Relaxed structures: Li2H6SeSO10

Biaxial strain was applied to Li2H6SeSO10 in the (010) plane. Positive strain is tensile. Indices refer to the conventional cell of the ordered crystal (P1). The atoms and the rest of the lattice relaxed, so that the only stress is the imposed one.

Li2H6SeSO10 (P1), relaxed in r2SCAN+D3(BJ)-ATM (doubtful: this method may have relaxed the cell to another structure than the given one):
20
Lattice="-5.2389 -0.0177 -0.3381 -0.3459 1.7795 5.0168 -2.5437 7.1467 -0.0475" pbc="T T T"
S -5.164 1.928 0.314
O -3.985 1.064 0.354
H -4.797 5.933 0.586
O -1.177 1.202 0.679
O -2.405 4.931 0.924
O -5.126 3.012 1.28
H -6.061 5.58 1.363
O -5.162 5.934 1.491
Li -5.226 7.929 2.038
Li -3.841 4.368 2.293
H -1.676 3.032 2.424
O -2.529 2.785 2.824
O -2.438 5.525 3.527
O -7.031 8.043 3.465
H -6.24 4.864 3.67
H -2.346 2.756 3.777
O -5.403 4.351 3.885
O -4.401 7.373 3.923
H -4.449 1.624 4.196
Se -2.925 6.853 4.335

Li2H6SeSO10 (P1), -0.8% biaxial strain in the (010) plane, relaxed in PBEsol:
20
Lattice="-5.3187 -0.0003 -0.0318 -0.6541 1.6875 5.159 -2.6059 7.0893 -0.0069" pbc="T T T"
O -1.353 1.212 0.649
O -4.228 1.055 0.709
S -5.406 1.951 0.674
H -4.88 5.831 0.659
O -2.433 4.829 1.004
H -6.115 5.42 1.51
O -5.214 5.827 1.594
O -5.375 2.937 1.756
Li -2.773 0.744 2.149
Li -3.88 4.306 2.36
H -1.719 2.913 2.579
O -2.62 2.687 2.925
O -2.748 5.455 3.681
H -2.496 2.618 3.9
O -7.486 7.997 4.053
H -6.777 4.861 4.184
O -4.782 7.233 4.163
O -5.893 4.382 4.464
Se -3.273 6.752 4.554
H -4.91 1.656 4.777

Li2H6SeSO10 (P1), -0.8% biaxial strain in the (010) plane, relaxed in r2SCAN+D3(BJ)-ATM (doubtful: this method may have relaxed the cell to another structure than the given one):
20
Lattice="-5.1994 -0.017 -0.3471 -0.3283 1.7667 5.0417 -2.5253 7.0883 -0.0524" pbc="T T T"
O -3.929 1.053 0.34
S -5.114 1.91 0.302
H -4.76 5.892 0.605
O -1.16 1.177 0.689
O -2.378 4.895 0.913
O -5.075 2.999 1.261
H -6.02 5.535 1.379
O -5.121 5.887 1.511
Li -5.189 7.868 2.046
Li -3.801 4.338 2.297
H -1.633 3.005 2.436
O -2.489 2.762 2.829
O -2.417 5.475 3.538
O -6.99 7.999 3.451
H -6.187 4.821 3.679
H -2.316 2.729 3.783
O -5.347 4.31 3.894
O -4.389 7.306 3.956
H -4.396 1.623 4.203
Se -2.903 6.8 4.352

Li2H6SeSO10 (P1), +0.8% biaxial strain in the (010) plane, relaxed in PBEsol:
20
Lattice="-5.4044 -0.0003 0.0302 -0.7265 1.7038 5.1294 -2.6481 7.2036 0.0088" pbc="T T T"
O -1.362 1.235 0.665
S -5.502 1.98 0.74
H -4.977 5.904 0.66
O -4.323 1.085 0.751
O -2.485 4.931 1.045
H -6.201 5.516 1.545
O -5.296 5.915 1.6
O -5.464 2.967 1.821
Li -2.798 0.76 2.124
Li -3.952 4.376 2.37
H -1.776 2.961 2.581
O -2.677 2.725 2.915
O -2.869 5.543 3.709
H -2.562 2.655 3.892
O -7.683 8.093 4.12
O -4.899 7.337 4.157
H -6.965 4.93 4.251
O -6.084 4.436 4.501
Se -3.393 6.853 4.562
H -5.086 1.654 4.805

Li2H6SeSO10 (P1), +0.8% biaxial strain in the (010) plane, relaxed in r2SCAN+D3(BJ)-ATM (doubtful: this method may have relaxed the cell to another structure than the given one):
20
Lattice="-5.2819 -0.0169 -0.3318 -0.3616 1.7917 4.9914 -2.5655 7.2028 -0.0441" pbc="T T T"
S -5.212 1.945 0.321
O -4.031 1.081 0.356
H -4.841 5.972 0.57
O -1.182 1.218 0.675
O -2.435 4.98 0.938
O -5.177 3.025 1.291
H -6.11 5.628 1.348
O -5.21 5.981 1.474
Li -5.266 7.989 2.022
Li -3.883 4.4 2.291
H -1.716 3.056 2.407
O -2.566 2.807 2.812
O -2.47 5.57 3.527
O -7.083 8.084 3.467
H -6.302 4.904 3.66
H -2.375 2.779 3.764
O -5.466 4.39 3.871
O -4.422 7.438 3.894
H -4.501 1.625 4.178
Se -2.953 6.906 4.321

Li2H6SeSO10 (P1), +1.6% biaxial strain in the (010) plane, relaxed in PBEsol:
20
Lattice="-5.4475 -0.0004 0.0604 -0.7608 1.7131 5.1135 -2.6691 7.2608 0.0176" pbc="T T T"
O -1.367 1.247 0.673
H -5.024 5.941 0.663
O -4.37 1.099 0.769
S -5.55 1.994 0.772
O -2.51 4.982 1.066
H -6.243 5.564 1.563
O -5.336 5.959 1.606
O -5.507 2.981 1.853
Li -2.813 0.77 2.113
Li -3.986 4.411 2.376
H -1.803 2.986 2.581
O -2.705 2.745 2.91
O -2.928 5.587 3.723
H -2.594 2.674 3.887
O -7.781 8.141 4.15
O -4.955 7.391 4.154
H -7.058 4.965 4.283
O -6.178 4.465 4.517
Se -3.451 6.904 4.565
H -5.172 1.653 4.813

Li2H6SeSO10 (P1), +1.6% biaxial strain in the (010) plane, relaxed in r2SCAN+D3(BJ)-ATM (doubtful: this method may have relaxed the cell to another structure than the given one):
20
Lattice="-5.3232 -0.0169 -0.3267 -0.3757 1.806 4.968 -2.5854 7.2601 -0.0386" pbc="T T T"
S -5.259 1.961 0.328
O -4.081 1.094 0.36
H -4.881 6.014 0.555
O -1.191 1.238 0.671
O -2.462 5.024 0.949
O -5.224 3.038 1.303
H -6.154 5.676 1.337
O -5.253 6.028 1.457
Li -5.301 8.051 2.012
Li -3.922 4.43 2.288
H -1.753 3.082 2.398
O -2.601 2.832 2.804
O -2.496 5.619 3.521
O -7.129 8.13 3.472
H -6.359 4.946 3.652
H -2.406 2.804 3.755
O -5.524 4.431 3.858
O -4.437 7.507 3.866
H -4.552 1.628 4.16
Se -2.977 6.961 4.307

Li2H6SeSO10 (P1), +1.6% biaxial strain in the (010) plane, other dimensions held, relaxed in PBEsol:
20
Lattice="-5.4474 -0.0004 -0.0006 -0.702 1.7219 5.1449 -2.669 7.2608 0.0001" pbc="T T T"
H -5.012 5.952 0.643
O -4.359 1.104 0.711
O -1.358 1.246 0.676
S -5.541 1.994 0.709
O -2.508 4.975 1.041
H -6.242 5.569 1.523
O -5.338 5.968 1.581
O -5.497 2.988 1.785
Li -2.807 0.772 2.106
Li -3.969 4.418 2.366
H -1.786 2.986 2.575
O -2.687 2.751 2.913
O -2.866 5.597 3.722
H -2.565 2.678 3.888
O -7.709 8.148 4.106
H -6.995 4.963 4.241
O -4.887 7.406 4.157
O -6.116 4.466 4.479
Se -3.386 6.912 4.571
H -5.101 1.658 4.788

Li2H6SeSO10 (P1), +1.6% biaxial strain in the (010) plane, other dimensions held, relaxed in r2SCAN+D3(BJ)-ATM (doubtful: this method may have relaxed the cell to another structure than the given one):
20
Lattice="-5.3244 -0.0173 -0.3408 -0.3595 1.806 5.0149 -2.5861 7.2599 -0.0474" pbc="T T T"
S -5.261 1.961 0.318
O -4.086 1.09 0.353
H -4.879 6.017 0.56
O -1.196 1.245 0.678
O -2.461 5.016 0.934
O -5.219 3.042 1.289
H -6.151 5.678 1.34
O -5.251 6.03 1.462
Li -5.294 8.05 2.024
Li -3.91 4.428 2.287
H -1.739 3.08 2.418
O -2.589 2.833 2.822
O -2.477 5.625 3.542
O -7.121 8.135 3.495
H -6.343 4.94 3.68
H -2.4 2.808 3.774
O -5.509 4.423 3.889
O -4.425 7.503 3.899
H -4.54 1.627 4.198
Se -2.963 6.959 4.339
